Computed properties of W2Co3Ni3 (Pmmm)

This crystal was built from Fe2Co3Ni3 (Pmmm; itself made from Ni3Fe by substitution) by replacing Fe by W.

How was it computed?
Structure relaxed by PBEsol in a DFT program. Relaxed separately: the machine-learned potential PET-OMat-S.

Computing times, on virtual CPUs of a shared Intel Xeon (Granite Rapids) server
Method | k-points | One run
PBEsol | 10×10×5 | 3 min on 1 CPU
r2SCAN | 10×10×5 | 3.4 min on 1 CPU
PET-OMat-S | n/a | under 1 s on 1 CPU
One run is the wall time to compute the 8-atom cell from scratch, at fixed geometry with those k-points, plus any analysis of its bands, orbitals and charges, which differs between methods.

The density of states is a broadened average over interpolated bands, and can be 20% or more from the value at the Fermi level itself. The properties listed below are for a state with no moment on Co or Ni.

Where are the atoms?
The crystal is orthorhombic (Pmmm). Its primitive cell in extended XYZ format, in Å:
8
Lattice="3.6544 0 0 0 3.4892 0 0 0 7.1354" pbc="T T T"
W 0 0 0
W 0 0 3.568
Co 0 1.745 1.797
Co 1.827 1.745 0
Co 0 1.745 5.338
Ni 1.827 0 1.79
Ni 1.827 1.745 3.568
Ni 1.827 0 5.345

What does the calculation predict?
Formation energy (eV/atom): PBEsol gives −0.035, PET-OMat-S gives 0.006
Volume per atom (Å³): PBEsol gives 11.37, PET-OMat-S gives 11.77
Bulk modulus (GPa): PET-OMat-S gives 248
Density of states at E_F (states/eV per atom): PBEsol gives 1.14

It has no band gap in PBEsol, and the states at the Fermi level are mainly W d, Co d and Ni d. The force field EAM has no result, as it relaxes the crystal to another structure.

What is known of its stability?
At 0 K, PET-OMat-S finds no imaginary vibration in a supercell of 32 atoms.